Relaxed structures: Ru3Pt4NiAl4

In Ru3Pt4NiAl4, one Pt atom in 12 (next to 3 Al and 5 Ru) was replaced by Cu, Au or Pb. All runs used one cell of 36 atoms, in which the atoms and the lattice relaxed.

Ru3Pt4NiAl4 (Cm), relaxed in r2SCAN:
{"group": "Cm", "cell": {"a": 6.802, "b": 3.919, "c": 15.194, "beta": 98.51}, "sites": [["Al", "2a", 0.0548, 0.5, 0.6645], ["Al", "2a", 0.196, 0.5, 0.0866], ["Al", "2a", 0.3101, 0.5, 0.4318], ["Al", "2a", 0.4411, 0, 0.3234], ["Ni", "2a", 0.1894, 0, 0.5682], ["Pt", "2a", 0.0042, 0, 0.0116], ["Pt", "2a", 0.2444, 0, 0.7327], ["Pt", "2a", 0.2542, 0.5, 0.263], ["Pt", "2a", 0.4977, 0, 0.494], ["Ru", "2a", 0.0601, 0, 0.1811], ["Ru", "2a", 0.3012, 0, 0.9036], ["Ru", "2a", 0.4469, 0.5, 0.8395]]}

Ru3Pt4NiAl4 (Cm), relaxed in PBEsol:
{"group": "Cm", "cell": {"a": 6.79, "b": 3.914, "c": 15.066, "beta": 98.58}, "sites": [["Al", "2a", 0.055, 0.5, 0.6652], ["Al", "2a", 0.1954, 0.5, 0.0851], ["Al", "2a", 0.3105, 0.5, 0.4326], ["Al", "2a", 0.4409, 0, 0.3225], ["Ni", "2a", 0.1894, 0, 0.5684], ["Pt", "2a", 0.004, 0, 0.0111], ["Pt", "2a", 0.2447, 0, 0.7342], ["Pt", "2a", 0.2539, 0.5, 0.2617], ["Pt", "2a", 0.4978, 0, 0.4943], ["Ru", "2a", 0.0602, 0, 0.181], ["Ru", "2a", 0.3018, 0, 0.9052], ["Ru", "2a", 0.4464, 0.5, 0.8386]]}

Cu substituting for Pt (next to 3 Al and 5 Ru) in Ru3Pt4NiAl4 (Cm), 1 in 12, relaxed in r2SCAN:
36
Lattice="0.0075 -6.7746 0.0028 -5.8707 -3.3808 -0.0028 1.9488 -1.1251 -15.0267" pbc="T T T"
Ru -3.917 -6.781 -13.593
Ru -0.017 -6.761 -13.589
Ru -1.949 -3.372 -13.593
Ru -3.923 -4.505 -12.727
Ru -1.961 -7.895 -12.621
Ru -0.006 -4.51 -12.621
Pt 0.028 -6.786 -11.016
Pt -3.916 -6.735 -11.023
Pt -1.988 -3.397 -11.023
Al -3.911 -8.992 -9.987
Al -1.929 -5.657 -9.987
Al -0.031 -2.272 -9.987
Ni -3.915 -6.758 -8.549
Ni 0.009 -6.775 -8.539
Ni -1.968 -3.386 -8.549
Pt -3.903 -9.02 -7.421
Pt -1.959 -5.64 -7.421
Pt -0.004 -2.265 -7.421
Al -1.941 -7.895 -6.481
Al -3.923 -4.505 -6.487
Al 0.004 -4.527 -6.481
Al -3.899 -9.02 -4.855
Al -1.969 -5.634 -4.856
Al -0.001 -2.269 -4.855
Pt -1.939 -7.892 -3.947
Pt -3.927 -4.503 -3.949
Pt 0.002 -4.53 -3.947
Ru -3.91 -6.771 -2.728
Ru -1.954 -3.384 -2.728
Ru 0.006 -6.774 -2.568
Al -1.932 -7.887 -1.305
Al -3.937 -4.497 -1.308
Al 0.001 -4.539 -1.305
Pt -3.912 -6.769 -0.181
Pt -1.957 -3.384 -0.181
Cu 0.005 -6.773 -0.112

Cu substituting for Pt (next to 3 Al and 5 Ru) in Ru3Pt4NiAl4 (Cm), 1 in 12, relaxed in PBEsol:
36
Lattice="0.0078 -6.7625 0.0026 -5.8604 -3.3745 -0.0026 1.9464 -1.1238 -14.8859" pbc="T T T"
Ru -3.91 -6.768 -13.502
Ru -0.015 -6.75 -13.497
Ru -1.946 -3.367 -13.502
Ru -3.915 -4.498 -12.584
Ru -1.956 -7.882 -12.485
Ru -0.005 -4.502 -12.485
Pt 0.036 -6.779 -10.942
Pt -3.908 -6.715 -10.948
Pt -1.991 -3.395 -10.948
Al -3.904 -8.97 -9.906
Al -1.918 -5.651 -9.906
Al -0.037 -2.272 -9.906
Ni 0.01 -6.764 -8.467
Ni -3.908 -6.745 -8.478
Ni -1.965 -3.38 -8.478
Pt -3.895 -9.002 -7.357
Pt -1.956 -5.629 -7.356
Pt -0.004 -2.262 -7.357
Al -1.937 -7.881 -6.429
Al -3.916 -4.497 -6.436
Al 0.004 -4.519 -6.429
Al -3.892 -9.003 -4.794
Al -1.965 -5.623 -4.794
Al -0.001 -2.265 -4.794
Pt -1.935 -7.878 -3.889
Pt -3.92 -4.495 -3.892
Pt 0.003 -4.522 -3.889
Ru -3.902 -6.758 -2.694
Ru -1.951 -3.378 -2.694
Ru 0.007 -6.762 -2.555
Al -1.91 -7.863 -1.259
Al 0.002 -4.552 -1.259
Al -3.948 -4.479 -1.262
Pt -3.903 -6.757 -0.172
Pt -1.953 -3.378 -0.172
Cu 0.006 -6.761 -0.099

Au substituting for Pt (next to 3 Al and 5 Ru) in Ru3Pt4NiAl4 (Cm), 1 in 12, relaxed in r2SCAN:
36
Lattice="0.0037 -6.7782 0.0023 -5.8719 -3.3859 -0.0023 1.9498 -1.1257 -15.1697" pbc="T T T"
Ru -3.92 -6.804 -13.659
Ru -0.033 -6.757 -13.658
Ru -1.936 -3.367 -13.659
Ru -1.962 -7.902 -12.724
Ru -3.921 -4.512 -12.739
Ru -0.006 -4.514 -12.724
Pt -3.917 -6.764 -11.092
Pt 0.008 -6.781 -11.09
Pt -1.969 -3.39 -11.092
Al -3.915 -9.023 -10.058
Al -1.95 -5.65 -10.058
Al -0.011 -2.262 -10.058
Ni -3.916 -6.77 -8.617
Ni 0.003 -6.778 -8.615
Ni -1.963 -3.387 -8.617
Pt -3.913 -9.032 -7.491
Pt -1.956 -5.647 -7.491
Pt -0.003 -2.259 -7.491
Al -1.955 -7.906 -6.554
Al -3.915 -4.515 -6.558
Al 0.001 -4.518 -6.554
Al -3.913 -9.033 -4.927
Al -1.961 -5.644 -4.927
Al -0.002 -2.259 -4.927
Pt -1.956 -7.905 -4.021
Pt -3.917 -4.514 -4.024
Pt 0 -4.518 -4.021
Ru -3.914 -6.775 -2.75
Ru 0.001 -6.777 -2.748
Ru -1.958 -3.387 -2.75
Al -2.001 -7.93 -1.376
Al -3.873 -4.54 -1.379
Al -0.001 -4.467 -1.376
Pt -3.915 -6.774 -0.159
Au 0.001 -6.777 -0.158
Pt -1.96 -3.386 -0.159

Au substituting for Pt (next to 3 Al and 5 Ru) in Ru3Pt4NiAl4 (Cm), 1 in 12, relaxed in PBEsol:
36
Lattice="0.0029 -6.7656 0.0014 -5.8606 -3.3802 -0.0014 1.9493 -1.1254 -15.0322" pbc="T T T"
Ru -3.91 -6.797 -13.57
Ru -0.032 -6.745 -13.569
Ru -1.926 -3.361 -13.57
Ru -1.956 -7.889 -12.587
Ru -3.912 -4.505 -12.606
Ru -0.004 -4.507 -12.587
Pt 0.011 -6.77 -11.019
Pt -3.909 -6.749 -11.02
Pt -1.967 -3.386 -11.02
Al -3.907 -9.005 -9.977
Al -1.944 -5.642 -9.978
Al -0.013 -2.26 -9.977
Ni -3.908 -6.759 -8.547
Ni 0.003 -6.766 -8.547
Ni -1.959 -3.382 -8.547
Pt -3.906 -9.017 -7.428
Pt -1.951 -5.638 -7.428
Pt -0.002 -2.254 -7.428
Al -1.953 -7.892 -6.505
Al -3.906 -4.509 -6.508
Al 0.001 -4.509 -6.505
Al -3.906 -9.018 -4.867
Al -1.954 -5.636 -4.866
Al -0.001 -2.254 -4.867
Pt -1.953 -7.892 -3.967
Pt -3.907 -4.508 -3.969
Pt 0.001 -4.508 -3.967
Ru -3.906 -6.764 -2.713
Ru 0.002 -6.765 -2.728
Ru -1.953 -3.382 -2.713
Al -1.986 -7.911 -1.338
Al -3.874 -4.527 -1.34
Al 0 -4.471 -1.338
Pt -3.907 -6.763 -0.143
Au 0.002 -6.765 -0.147
Pt -1.954 -3.381 -0.143

Pb substituting for Pt (next to 3 Al and 5 Ru) in Ru3Pt4NiAl4 (Cm), 1 in 12, relaxed in r2SCAN:
36
Lattice="-0.0238 -6.8268 -0.0088 -5.9002 -3.434 0.0088 1.9919 -1.15 -15.2685" pbc="T T T"
Ru -3.921 -6.94 -13.683
Ru -0.078 -6.796 -13.676
Ru -1.874 -3.396 -13.683
Ru -1.962 -7.992 -12.774
Ru -3.908 -4.584 -12.78
Ru 0.016 -4.566 -12.774
Pt -3.936 -6.825 -11.122
Pt 0.015 -6.849 -11.118
Pt -1.982 -3.44 -11.122
Al -3.944 -9.095 -10.101
Al -1.951 -5.714 -10.104
Al -0.02 -2.297 -10.101
Ni -3.927 -6.847 -8.652
Ni -1.958 -3.436 -8.652
Ni 0.003 -6.842 -8.645
Pt -3.933 -9.119 -7.54
Pt -1.972 -5.702 -7.541
Pt 0.006 -2.295 -7.54
Al -1.969 -7.971 -6.625
Al -3.941 -4.565 -6.622
Al -0.005 -4.57 -6.625
Al -3.923 -9.121 -4.983
Al -1.968 -5.704 -4.982
Al 0.013 -2.302 -4.983
Pt -1.955 -7.972 -4.101
Pt -3.941 -4.565 -4.105
Pt 0.003 -4.581 -4.101
Ru -3.938 -6.839 -2.837
Ru -1.97 -3.431 -2.837
Ru -0.008 -6.836 -2.693
Al -2.259 -8.151 -1.494
Al -3.684 -4.713 -1.489
Al 0.005 -4.229 -1.494
Pt -3.934 -6.838 -0.124
Pb -0.059 -6.807 -0.115
Pt -1.969 -3.435 -0.124

Pb substituting for Pt (next to 3 Al and 5 Ru) in Ru3Pt4NiAl4 (Cm), 1 in 12, relaxed in PBEsol:
36
Lattice="-0.0332 -6.818 -0.0095 -5.8879 -3.4377 0.0095 1.9876 -1.1475 -15.1256" pbc="T T T"
Ru -3.917 -6.942 -13.59
Ru -0.092 -6.784 -13.583
Ru -1.868 -3.392 -13.59
Ru -1.962 -7.988 -12.624
Ru -3.901 -4.585 -12.633
Ru 0.015 -4.562 -12.624
Pt -3.927 -6.826 -11.046
Pt 0.01 -6.843 -11.042
Pt -1.973 -3.442 -11.046
Al -3.944 -9.093 -10.022
Al -1.952 -5.71 -10.023
Al -0.018 -2.294 -10.022
Ni -3.921 -6.847 -8.581
Ni -0.003 -6.835 -8.571
Ni -1.951 -3.436 -8.581
Pt -3.929 -9.112 -7.477
Pt -1.976 -5.696 -7.477
Pt 0.006 -2.296 -7.477
Al -1.972 -7.961 -6.574
Al -3.942 -4.561 -6.568
Al -0.013 -4.568 -6.574
Al -3.917 -9.113 -4.918
Al -1.974 -5.697 -4.916
Al 0.012 -2.307 -4.918
Pt -1.958 -7.963 -4.049
Pt -3.942 -4.561 -4.05
Pt -0.004 -4.578 -4.049
Ru -3.939 -6.833 -2.798
Ru -1.973 -3.428 -2.798
Ru -0.024 -6.823 -2.691
Al -2.251 -8.135 -1.456
Al -0.002 -4.239 -1.456
Al -3.687 -4.709 -1.449
Pt -3.934 -6.832 -0.099
Pb -0.063 -6.801 -0.109
Pt -1.971 -3.432 -0.099
